MgRhZn (P-62m)

This crystal was built from MgRhGa (P-62m) by replacing Ga by Zn.

Method
Structure relaxed by PBEsol in our DFT code. Also run on that structure: the hybrid HSE06 (our DFT code). Relaxed separately: the machine-learned potential PET-MAD-S 1.6.

Computing times, on virtual CPUs of a shared AMD EPYC server
Method | k-points | One run
PBEsol (our DFT code) | 6×6×8 | 41 s on 1 CPU
r2SCAN (our DFT code) | 6×6×8 | 73 s on 1 CPU
TM (VASP) | 6×6×8 | not given
HSE06 (our DFT code) | 6×6×8 | 66 s on 6 CPUs
PET-MAD-S 1.6 | n/a | under 1 s on 1 CPU
One run is the wall time to compute the 9-atom cell from scratch, at fixed geometry with those k-points, plus any analysis of its bands, orbitals and charges, which differs between methods.

A machine-learned potential finds that this structure, once disturbed, distorts and gains at least 11 meV per atom. HSE06 tends to make a metal's bands too wide and its moments too large, so a GGA is often nearer to measurement. The density of states is a broadened average over interpolated bands, and can be 20% or more from the value at the Fermi level itself.

Structure
The crystal is hexagonal (P-62m). Its primitive cell in JSON:
{"lattice_angstrom": [[6.434, 0.0, 0.0], [-3.217, 5.572, 0.0], [0.0, 0.0, 3.9491]], "species": ["Mg", "Mg", "Mg", "Zn", "Zn", "Zn", "Rh", "Rh", "Rh"], "fractional": [[0.4242, 0.0, 0.0], [0.5758, 0.5758, 0.0], [0.0, 0.4242, 0.0], [0.7561, 0.0, 0.5], [0.2439, 0.2439, 0.5], [0.0, 0.7561, 0.5], [0.0, 0.0, 0.0], [0.3333, 0.6667, 0.5], [0.6667, 0.3333, 0.5]]}

Stability
At 0 K, PBEsol finds no imaginary vibration at the zone centre.

Properties
Formation energy (eV/atom): PBEsol gives −0.295, PET-MAD-S 1.6 gives −0.372
Volume per atom (Å³): PBEsol gives 15.73, PET-MAD-S 1.6 gives 15.89
Bulk modulus (GPa): PBEsol gives 112, PET-MAD-S 1.6 gives 105
Density of states at E_F (states/eV per atom): PBEsol gives 0.35, HSE06 gives 0.28
Shear modulus (GPa): PBEsol gives 26, PET-MAD-S 1.6 gives 26
Debye temperature from elasticity (K): PBEsol gives 262, PET-MAD-S 1.6 gives 264

It has no band gap in PBEsol. It has none in HSE06 either. BLYP in the program VASP disagrees on the volume per atom, giving 17.11 Å³.